Relaxed structures: CaTiF6

In CaTiF6, every Ti atom was replaced by Zr or Hf. Each began in the structure of CaTiF6, and the atoms and the lattice relaxed within its symmetry.

CaZrF6 (R-3), relaxed in r2SCAN (our DFT code):
{"group": "R-3", "cell": {"a": 6.032, "c": 14.781}, "sites": [["Ca", "3a", 0, 0, 0], ["F", "18f", 0.0186, 0.5182, 0.2454], ["Zr", "3b", 0, 0, 0.5]]}

CaZrF6 (R-3), relaxed in PBEsol (our DFT code):
{"group": "R-3", "cell": {"a": 6.014, "c": 14.74}, "sites": [["Ca", "3a", 0, 0, 0], ["F", "18f", 0.0185, 0.5208, 0.2454], ["Zr", "3b", 0, 0, 0.5]]}

CaZrF6 (R-3), relaxed in LDA (VASP) (doubtful: the cells may differ in a second way, such as a distortion that only some of them made, so their differences needn't come from the stated change):
{"group": "R-3", "cell": {"a": 5.745, "c": 14.607}, "sites": [["Ca", "3a", 0, 0, 0], ["F", "18f", 0.0165, 0.436, 0.2458], ["Zr", "3b", 0, 0, 0.5]]}

CaHfF6 (started in Fm-3m), relaxed in LDA (VASP) (doubtful: the cell's symmetry or starting geometry may have kept it from a lower structure):
{"group": "R-3m", "cell": {"a": 5.903, "c": 14.461}, "sites": [["Ca", "3a", 0, 0, 0], ["F", "18h", 0.0177, 0.5089, 0.2456], ["Hf", "3b", 0, 0, 0.5]]}

CaZrF6 (R-3), held on the lattice of CaTiF6, relaxed in r2SCAN (our DFT code):
{"group": "R-3", "cell": {"a": 5.827, "c": 14.274}, "sites": [["Ca", "3a", 0, 0, 0], ["F", "18f", 0.0222, 0.6005, 0.2468], ["Zr", "3b", 0, 0, 0.5]]}

CaZrF6 (R-3), held on the lattice of CaTiF6, relaxed in PBEsol (our DFT code):
{"group": "R-3", "cell": {"a": 5.817, "c": 14.248}, "sites": [["Ca", "3a", 0, 0, 0], ["F", "18f", 0.0214, 0.596, 0.2468], ["Zr", "3b", 0, 0, 0.5]]}

CaZrF6 (R-3), held on the lattice of CaTiF6, relaxed in LDA (VASP) (doubtful: a control may not isolate what it is meant to, or may not be quite as described):
{"group": "R-3", "cell": {"a": 5.151, "c": 14.372}, "sites": [["Ca", "3a", 0, 0, 0], ["F", "18f", 0.008, 0.6874, 0.4202], ["Zr", "3b", 0, 0, 0.5]]}
